Relaxed structures: Ag3In3Sn2

In Ag3In3Sn2, one In atom in 12 (next to 9 In and 3 Sn) was replaced by Zn or Pb. All runs used one cell of 32 atoms, in which the atoms and the lattice relaxed.

Ag3In3Sn2 (P3m1), relaxed in LDA (VASP):
{"group": "P3m1", "cell": {"a": 3.206, "c": 19.277}, "sites": [["Ag", "1b", "1/3", "2/3", 0.2673], ["Ag", "1b", "1/3", "2/3", 0.5037], ["Ag", "1c", "2/3", "1/3", 0.611], ["In", "1a", 0, 0, 0.8591], ["In", "1b", "1/3", "2/3", 0.0008], ["In", "1b", "1/3", "2/3", 0.724], ["Sn", "1a", 0, 0, 0.3862], ["Sn", "1c", "2/3", "1/3", 0.1479]]}

Zn substituting for In (next to 9 In and 3 Sn) in Ag3In3Sn2 (P3m1), 1 in 12, relaxed in LDA (VASP):
{"group": "P3m1", "cell": {"a": 6.358, "c": 19.326}, "sites": [["Ag", "1a", 0, 0, 0.2642], ["Ag", "1a", 0, 0, 0.5033], ["Ag", "1c", "2/3", "1/3", 0.6152], ["Ag", "3d", 0.0269, 0.5135, 0.2664], ["Ag", "3d", 0.1684, 0.3367, 0.6111], ["Ag", "3d", 0.5079, 0.0157, 0.5046], ["In", "1a", 0, 0, 0.7252], ["In", "1b", "1/3", "2/3", 0.8609], ["In", "3d", 0.0014, 0.5007, 0.7267], ["In", "3d", 0.3309, 0.1654, 0.862], ["In", "3d", 0.5012, 0.0023, 0.0015], ["Sn", "1b", "1/3", "2/3", 0.3936], ["Sn", "1c", "2/3", "1/3", 0.1565], ["Sn", "3d", 0.1649, 0.3298, 0.1421], ["Sn", "3d", 0.3337, 0.1669, 0.3834], ["Zn", "1a", 0, 0, 0.9878]]}

Pb substituting for In (next to 9 In and 3 Sn) in Ag3In3Sn2 (P3m1), 1 in 12, relaxed in LDA (VASP):
{"group": "P3m1", "cell": {"a": 6.455, "c": 19.217}, "sites": [["Ag", "1a", 0, 0, 0.2711], ["Ag", "1a", 0, 0, 0.5065], ["Ag", "1c", "2/3", "1/3", 0.6039], ["Ag", "3d", 0.0244, 0.5122, 0.5016], ["Ag", "3d", 0.1687, 0.3375, 0.6115], ["Ag", "3d", 0.5182, 0.0364, 0.2679], ["In", "1a", 0, 0, 0.7221], ["In", "1b", "1/3", "2/3", 0.8553], ["In", "3d", 0.0047, 0.5023, 0.9987], ["In", "3d", 0.3313, 0.1657, 0.8588], ["In", "3d", 0.5029, 0.0059, 0.7222], ["Pb", "1a", 0, 0, 0.0124], ["Sn", "1b", "1/3", "2/3", 0.3738], ["Sn", "1c", "2/3", "1/3", 0.1392], ["Sn", "3d", 0.1692, 0.3385, 0.1541], ["Sn", "3d", 0.332, 0.166, 0.3906]]}
